Monoclinic C14H18Ag2Cl4As2 from first principles

C14H18Ag2Cl4As2 was built from C14H18Au2Cl4N2 (C2/m) by replacing Au by Ag, then replacing N by As.

The geometry is from r2SCAN+D3(BJ) (our DFT code, 500 eV cutoff) under symmetry constraints.

Computing times, on virtual CPUs of a shared AMD EPYC server
Method | k-points | One run
r2SCAN+D3(BJ) (our DFT code) | 5×5×4 | 2.3 min on 2 CPUs
r2SCAN+D3(BJ) (VASP) | 5×5×4 | not given
SCAN+rVV10 (VASP) | 5×5×4 | not given
r2SCAN (our DFT code) | 5×5×4 | 1.7 min on 2 CPUs
HISS (our DFT code) | 3×3×2 | 1.9 min on 2 CPUs
HSE06+D3(BJ) (our DFT code) | 5×5×4 | 3 min on 12 CPUs
One run is the wall time to compute the 40-atom cell from scratch, at fixed geometry with those k-points, plus any analysis of its bands, orbitals and charges, which differs between methods.

An atom moved by 1.1 Å as the cell relaxed, so its bonds may not be those that it was built with. The cell's proportions changed by 44% as it relaxed. A machine-learned potential finds that this structure, once disturbed, distorts and gains at least 20 meV per atom. The formation energy's elemental references include diamond-cubic C. The density of states is a broadened average over interpolated bands, and can be 20% or more from the value at the Fermi level itself.

data_C14H18Ag2Cl4As2
_symmetry_space_group_name_H-M 'C2/m'
_symmetry_Int_Tables_number 12
_cell_length_a 20.375
_cell_length_b 5.536
_cell_length_c 8.736
_cell_angle_alpha 90
_cell_angle_beta 102.24
_cell_angle_gamma 90
loop_
_atom_site_label
_atom_site_fract_x
_atom_site_fract_y
_atom_site_fract_z
H1 0.0898 0.3406 0.0787
H2 0.4635 0 0.0735
H3 0.7217 0 0.1055
H4 0.1899 0 0.029
H5 0.1985 0 0.3043
H6 0.2155 0.343 0.4187
H7 0.3616 0 0.6116
C1 0.5861 0 0.0029
C2 0.3602 0 0.0882
C3 0.2929 0 0.0216
C4 0.2401 0 0.1017
C5 0.2455 0 0.2638
C6 0.3051 0 0.3737
C7 0.3098 0 0.5455
As1 0.3867 0 0.307
Cl1 0.1336 0 0.714
Cl2 0.0566 0 0.2881
Ag1 0 0.5 0.5
Ag2 0 0 0.5

Property | r2SCAN+D3(BJ)
Formation energy (eV/atom) | −0.100
Volume per atom (Å³) | 12.04
Density of states within 0.4 eV of E_F (states/eV per atom) | 0.08

It has no band gap in r2SCAN+D3(BJ), and the states at the Fermi level are mainly C p and Cl p. It has none in HSE06+D3(BJ) either.